Tetragonal Ca2Ni4Cu2P5 from first principles

The starting structure is that of Sr2Cu6P5 (I4/mmm), with the Cu on one of its sites replaced by Ni, and Sr replaced by Ca.

VASP relaxed the atoms and the lattice in PBE, with PBE PAW potentials (P, Ca_pv, Ni_pv, Cu), a 520 eV cutoff, Gaussian smearing of 0.1 eV and 7×7×7 k-points along the computed cell's own vectors. The spins are collinear and spin–orbit coupling is left out, so no moment has an orbital part. An atom's moment is the part within a sphere round it, so the atoms' moments needn't add up to the cell's.

Computing times, on virtual CPUs of a shared Intel Xeon server
Method | k-points | Work | Runs | Total CPU time
PBE (VASP) | 7×7×7 | 1 cell of 13 atoms, relaxed | 5 | 2.4 h
A total includes any relaxation, mostly from another method's geometry, and further runs for band edges, spin states, other properties or references, whose cells and meshes can differ.

The PBE formation energy is against the pure elements, each relaxed by the same method, and has no fitted corrections. In a test on known compounds, such values lay typically 0.05 eV per atom from measured enthalpies, and over 0.18 in one case of ten. It doesn't show whether the crystal is stable against other compounds.

The crystal is tetragonal, I4/mmm (No. 139), with a = 3.903 Å, c = 24.326 Å. These and the sites are of the conventional cell, and the computed one has 13 atoms.

Element | Site | Position | Spin moment in PBE (μB)
P | 2b | 0, 0, 1/2 | 0.00
P | 4e | 0, 0, 0.0981 | 0.00
P | 4e | 0, 0, 0.1934 | 0.00
Ca | 4e | 0, 0, 0.3514 | 0.00
Ni | 8g | 0, 1/2, 0.0520 | 0.00
Cu | 4d | 0, 1/2, 1/4 | 0.00

Net spin moment of the 13-atom cell: PBE gives 0.00 μB
Formation energy: PBE gives −0.677 eV/atom
Volume: PBE gives 14.25 Å³ per atom

In PBE the state given has no atom with a moment of 0.1 μB or more, and no gap or one of under 0.1 eV. Its spins started with sizes of 1.5 μB on Ni. The crystal was first relaxed from a start with parallel spins, and two other patterns of signs were then tried at that geometry. Both ended with much the same moments as the first. An order that wasn't tried may lie lower. The relaxation kept the symmetry of the atoms and their starting spins. Any distortions of under 0.02 Å were then averaged out.